MnFe3PdNi5 (Pmm2)

This crystal was derived from Fe4PdNi5 (Pmmm) by replacing 25% of the Fe by Mn in an ordered pattern.

The geometry is from PBEsol (420 eV cutoff) under symmetry constraints. Values from the machine-learned potential SevenNet-l3i5 and r2SCAN follow a separate relaxation.

Computing times, on virtual CPUs of a shared AMD EPYC server
Method | k-points | One run
PBEsol | 12×9×2 | 2.8 min on 1 CPU
r2SCAN | 12×9×2 | 2.6 min on 1 CPU
SevenNet-l3i5 | n/a | 1 s on 1 CPU
One run is the wall time to compute the 10-atom cell from scratch, at fixed geometry with those k-points, plus any analysis of its bands, orbitals and charges, which differs between methods.

The formation energy's elemental references include antiferromagnetic fcc Mn. The density of states is a broadened average over interpolated bands, and can be 20% or more from the value at the Fermi level itself. Bulk MnFe3PdNi5 was computed with parallel spins. At its relaxed geometry under PBEsol, the lower of two antiparallel starts ends within 15 meV per magnetic atom, so the true order is left open.

Property | Method and value
Formation energy (eV/atom) | PBEsol gives −0.003, SevenNet-l3i5 gives −0.068, r2SCAN gives −0.105
Spin moment per atom (μB) | PBEsol gives 1.38, r2SCAN gives 1.69
Volume per atom (Å³) | PBEsol gives 11.26, SevenNet-l3i5 gives 11.75, r2SCAN gives 11.84
Bulk modulus (GPa) | PBEsol gives 119, SevenNet-l3i5 gives 196, r2SCAN gives 176
Density of states within 0.4 eV of E_F (states/eV per atom) | PBEsol gives 1.09, r2SCAN gives 0.65
Shear modulus (GPa) | PBEsol gives 76, SevenNet-l3i5 gives 59, r2SCAN gives 71

It has no band gap in PBEsol, and the states at the Fermi level are mainly Ni d and Fe d.

At 0 K, PBEsol finds no imaginary vibration at the zone centre.

The crystal is orthorhombic (Pmm2). Its primitive cell in POSCAR format:
MnFe3PdNi5
1.0
2.5289 0 0
0 3.493 0
0 0 12.7426
Mn Fe Ni Pd
1 3 5 1
Direct
0 0 0.0953
0 0 0.9007
0 0 0.2959
0 0 0.7077
0.5 0.5 0.998
0.5 0.5 0.1956
0.5 0.5 0.8049
0.5 0.5 0.3888
0.5 0.5 0.6124
0 0 0.5007